Relaxed structures: GeS

In a sheet of GeS, every S atom was replaced by O, Se or Te. Each began in the structure of GeS, and the atoms and the in-plane lattice relaxed within its symmetry.

A sheet of GeS, relaxed in rev-vdW-DF2 (CP2K):
4
Lattice="0 -4.3265 0 3.7094 0 0 0 0 15.6863" pbc="T T F"
Ge 0.927 -2.698 6.542
S 2.782 -0.026 6.77
S 0.927 -2.189 8.916
Ge 2.782 -0.535 9.144

A sheet of GeO, relaxed in PBE (VASP):
4
Lattice="0 -4.6412 0 3.0058 0 0 0 0 15.0954" pbc="T T F"
Ge 0.751 -3.282 6.426
O 2.254 -4.282 7.208
O 0.751 -1.961 7.887
Ge 2.254 -0.961 8.669

A sheet of GeO, relaxed in rev-vdW-DF2 (CP2K) (doubtful: it relaxed to a cell whose proportions differ from the given one's by over 8%):
4
Lattice="0 -4.1927 0 3.0444 0 0 0 0 15.0954" pbc="T T F"
Ge 0.761 -2.877 6.369
O 2.283 -3.956 7.025
O 0.761 -1.86 8.071
Ge 2.283 -0.78 8.726

A sheet of GeSe, relaxed in rev-vdW-DF2 (CP2K):
4
Lattice="0 -4.2727 0 3.9901 0 0 0 0 15.6979" pbc="T T F"
Se 2.993 -0.101 6.543
Ge 0.998 -2.59 6.623
Ge 2.993 -0.453 9.075
Se 0.998 -2.237 9.155

A sheet of GeTe, relaxed in rev-vdW-DF2 (CP2K):
4
Lattice="0 -4.4013 0 4.2559 0 0 0 0 15.9369" pbc="T T F"
Te 3.192 -0.153 6.426
Ge 1.064 -2.619 6.762
Ge 3.192 -0.418 9.175
Te 1.064 -2.353 9.51

A sheet of GeSe, held on the lattice of GeS, relaxed in PBE (VASP):
4
Lattice="0 -4.5233 0 3.6361 0 0 0 0 15.6863" pbc="T T F"
Ge 0.909 -2.782 6.587
Se 2.727 -0.066 6.573
Se 0.909 -2.328 9.114
Ge 2.727 -0.52 9.099

A sheet of GeSe, held on the lattice of GeS, relaxed in r2SCAN (VASP):
4
Lattice="0 -4.6853 0 3.5345 0 0 0 0 15.6863" pbc="T T F"
Ge 0.884 -2.936 6.529
Se 2.651 -0.014 6.673
Se 0.884 -2.357 9.013
Ge 2.651 -0.593 9.158

A sheet of GeSe, held on the lattice of GeS, relaxed in rev-vdW-DF2 (CP2K):
4
Lattice="0 -4.3314 0 3.7068 0 0 0 0 15.6863" pbc="T T F"
Se 2.78 -0.107 6.523
Ge 0.927 -2.62 6.605
Ge 2.78 -0.455 9.082
Se 0.927 -2.272 9.163
